Relaxed structures: K2PbCl4

Biaxial strain was applied to K2PbCl4 in the (001) plane. Positive strain is tensile. Indices refer to the conventional cell of the ordered crystal (C2/m). The atoms and the rest of the lattice relaxed, so that the only stress is the imposed one.

K2PbCl4 (C2/m), relaxed in HSE06 (VASP):
{"group": "C2/m", "cell": {"a": 14.509, "b": 4.186, "c": 8.812, "beta": 122.14}, "sites": [["Cl", "4i", 0.0472, 0, 0.3568], ["Cl", "4i", 0.1626, 0.5, 0.0818], ["K", "4i", 0.1416, 0.5, 0.689], ["Pb", "2a", 0, 0, 0]]}

K2PbCl4 (C2/m), relaxed in PBEsol (GPAW):
{"group": "C2/m", "cell": {"a": 14.026, "b": 4.111, "c": 8.662, "beta": 121.29}, "sites": [["Cl", "4i", 0.05, 0, 0.3595], ["Cl", "4i", 0.1651, 0.5, 0.0781], ["K", "4i", 0.1417, 0.5, 0.687], ["Pb", "2a", 0, 0, 0]]}

K2PbCl4 (C2/m), -1.6% biaxial strain in the (001) plane, relaxed in HSE06 (VASP):
{"group": "C2/m", "cell": {"a": 14.273, "b": 4.12, "c": 8.823, "beta": 121.09}, "sites": [["Cl", "4i", 0.0489, 0, 0.3561], ["Cl", "4i", 0.1646, 0.5, 0.0796], ["K", "4i", 0.1417, 0.5, 0.6858], ["Pb", "2a", 0, 0, 0]]}

K2PbCl4 (C2/m), -1.6% biaxial strain in the (001) plane, relaxed in PBEsol (GPAW):
{"group": "C2/m", "cell": {"a": 13.802, "b": 4.045, "c": 8.674, "beta": 120.22}, "sites": [["Cl", "4i", 0.0517, 0, 0.3586], ["Cl", "4i", 0.1673, 0.5, 0.0758], ["K", "4i", 0.1419, 0.5, 0.6836], ["Pb", "2a", 0, 0, 0]]}

K2PbCl4 (C2/m), -1.6% biaxial strain in the (001) plane, relaxed in r2SCAN (VASP):
{"group": "C2/m", "cell": {"a": 13.846, "b": 4.095, "c": 8.766, "beta": 120.2}, "sites": [["Cl", "4i", 0.0539, 0, 0.359], ["Cl", "4i", 0.1678, 0.5, 0.0757], ["K", "4i", 0.1421, 0.5, 0.6825], ["Pb", "2a", 0, 0, 0]]}

K2PbCl4 (C2/m), -0.8% biaxial strain in the (001) plane, relaxed in HSE06 (VASP):
{"group": "C2/m", "cell": {"a": 14.389, "b": 4.153, "c": 8.817, "beta": 121.61}, "sites": [["Cl", "4i", 0.048, 0, 0.3564], ["Cl", "4i", 0.1636, 0.5, 0.0807], ["K", "4i", 0.1416, 0.5, 0.6874], ["Pb", "2a", 0, 0, 0]]}

K2PbCl4 (C2/m), -0.8% biaxial strain in the (001) plane, relaxed in PBEsol (GPAW):
{"group": "C2/m", "cell": {"a": 13.914, "b": 4.078, "c": 8.667, "beta": 120.75}, "sites": [["Cl", "4i", 0.0508, 0, 0.359], ["Cl", "4i", 0.1662, 0.5, 0.0769], ["K", "4i", 0.1418, 0.5, 0.6853], ["Pb", "2a", 0, 0, 0]]}

K2PbCl4 (C2/m), -0.8% biaxial strain in the (001) plane, relaxed in r2SCAN (VASP):
{"group": "C2/m", "cell": {"a": 13.959, "b": 4.129, "c": 8.759, "beta": 120.73}, "sites": [["Cl", "4i", 0.0531, 0, 0.3595], ["Cl", "4i", 0.1667, 0.5, 0.0766], ["K", "4i", 0.1419, 0.5, 0.6842], ["Pb", "2a", 0, 0, 0]]}

K2PbCl4 (C2/m), +0.8% biaxial strain in the (001) plane, relaxed in HSE06 (VASP):
{"group": "C2/m", "cell": {"a": 14.622, "b": 4.22, "c": 8.808, "beta": 122.62}, "sites": [["Cl", "4i", 0.0464, 0, 0.3571], ["Cl", "4i", 0.1617, 0.5, 0.0829], ["K", "4i", 0.1417, 0.5, 0.6904], ["Pb", "2a", 0, 0, 0]]}

K2PbCl4 (C2/m), +0.8% biaxial strain in the (001) plane, relaxed in PBEsol (GPAW):
{"group": "C2/m", "cell": {"a": 14.139, "b": 4.144, "c": 8.657, "beta": 121.83}, "sites": [["Cl", "4i", 0.049, 0, 0.3598], ["Cl", "4i", 0.1641, 0.5, 0.0795], ["K", "4i", 0.1416, 0.5, 0.6886], ["Pb", "2a", 0, 0, 0]]}

K2PbCl4 (C2/m), +0.8% biaxial strain in the (001) plane, relaxed in r2SCAN (VASP):
{"group": "C2/m", "cell": {"a": 14.184, "b": 4.195, "c": 8.748, "beta": 121.79}, "sites": [["Cl", "4i", 0.0513, 0, 0.3603], ["Cl", "4i", 0.1647, 0.5, 0.0788], ["K", "4i", 0.1416, 0.5, 0.6875], ["Pb", "2a", 0, 0, 0]]}

K2PbCl4 (C2/m), +1.6% biaxial strain in the (001) plane, relaxed in HSE06 (VASP):
{"group": "C2/m", "cell": {"a": 14.738, "b": 4.253, "c": 8.803, "beta": 123.12}, "sites": [["Cl", "4i", 0.0457, 0, 0.3575], ["Cl", "4i", 0.1607, 0.5, 0.0837], ["K", "4i", 0.1419, 0.5, 0.6918], ["Pb", "2a", 0, 0, 0]]}

K2PbCl4 (C2/m), +1.6% biaxial strain in the (001) plane, relaxed in PBEsol (GPAW):
{"group": "C2/m", "cell": {"a": 14.251, "b": 4.177, "c": 8.654, "beta": 122.38}, "sites": [["Cl", "4i", 0.0482, 0, 0.3602], ["Cl", "4i", 0.1631, 0.5, 0.0808], ["K", "4i", 0.1416, 0.5, 0.6902], ["Pb", "2a", 0, 0, 0]]}

K2PbCl4 (C2/m), +1.6% biaxial strain in the (001) plane, relaxed in r2SCAN (VASP):
{"group": "C2/m", "cell": {"a": 14.297, "b": 4.229, "c": 8.743, "beta": 122.32}, "sites": [["Cl", "4i", 0.0505, 0, 0.3607], ["Cl", "4i", 0.1638, 0.5, 0.0799], ["K", "4i", 0.1416, 0.5, 0.689], ["Pb", "2a", 0, 0, 0]]}

K2PbCl4 (C2/m), +1.6% biaxial strain in the (001) plane, other dimensions held, relaxed in HSE06 (VASP):
{"group": "C2/m", "cell": {"a": 14.738, "b": 4.253, "c": 8.852, "beta": 122.55}, "sites": [["Cl", "4i", 0.044, 0, 0.3547], ["Cl", "4i", 0.1605, 0.5, 0.0835], ["K", "4i", 0.1416, 0.5, 0.6914], ["Pb", "2a", 0, 0, 0]]}

K2PbCl4 (C2/m), +1.6% biaxial strain in the (001) plane, other dimensions held, relaxed in PBEsol (GPAW):
{"group": "C2/m", "cell": {"a": 14.251, "b": 4.177, "c": 8.7, "beta": 121.7}, "sites": [["Cl", "4i", 0.0465, 0, 0.3574], ["Cl", "4i", 0.1628, 0.5, 0.0802], ["K", "4i", 0.1416, 0.5, 0.6896], ["Pb", "2a", 0, 0, 0]]}

K2PbCl4 (C2/m), +1.6% biaxial strain in the (001) plane, other dimensions held, relaxed in r2SCAN (VASP):
{"group": "C2/m", "cell": {"a": 14.296, "b": 4.229, "c": 8.79, "beta": 121.65}, "sites": [["Cl", "4i", 0.0488, 0, 0.358], ["Cl", "4i", 0.1635, 0.5, 0.0795], ["K", "4i", 0.1417, 0.5, 0.6883], ["Pb", "2a", 0, 0, 0]]}
